Orthorhombic In4Al2P3As3 from first principles

The starting structure is that of InAs (F-43m), with 1/2 of the As replaced by P and 1/3 of the In replaced by Al in one ordered arrangement.

We optimised the atoms and lattice with plane-wave PBEsol in VASP, keeping the symmetry. We then ran the hybrid HSE06@PBE (GPAW) on the result. For comparison we relaxed it with the machine-learned potential PET-OMat-S.

Computing times, on virtual CPUs of a shared server
Method | k-points | One run
PBEsol (VASP) | 6×6×2 | not given
r2SCAN+D3(BJ) (VASP) | 6×6×2 | not given
HSE06@PBE (GPAW) | 4×4×1 | 2.7 min on 4 CPUs
PET-OMat-S | n/a | under 1 s on 1 CPU
One run is the wall time to compute the 12-atom cell from scratch, at fixed geometry with those k-points, plus any analysis of its bands, orbitals and charges, which differs between methods.

The formation energy's elemental references include orthorhombic P.

Orthorhombic, Pmm2 (No. 25), with a = 4.124 Å, b = 4.141 Å, c = 17.505 Å
Al 1b (0, 1/2, 0.2495), 1b (0, 1/2, 0.5743)
P 1a (0, 0, 0.0080), 1d (1/2, 1/2, 0.1780), 1d (1/2, 1/2, 0.5029)
As 1a (0, 0, 0.3263), 1a (0, 0, 0.6513), 1d (1/2, 1/2, 0.8329)
In 1c (1/2, 0, 0.0927), 1c (1/2, 0, 0.4176), 1c (1/2, 0, 0.7428), 1b (0, 1/2, 0.9237)

Property | PBEsol | HSE06@PBE | PET-OMat-S
Band gap (eV) | 0.63 | 1.38 | n/a
Formation energy (eV/atom) | −0.282 | n/a | −0.320
Volume per atom (Å³) | 24.91 | n/a | 25.84
Bulk modulus (GPa) | 67 | n/a | 60
Harmonic-mean electron mass (m_e) | 0.065 | n/a | n/a

In PBEsol the gap is direct; the valence edge is mainly As p and P p; the conduction edge is mainly In s, P s and As s. The tight-binding model GFN1-xTB has no result, as it failed a test of convergence.

At 0 K, PBEsol finds no imaginary vibration at the zone centre.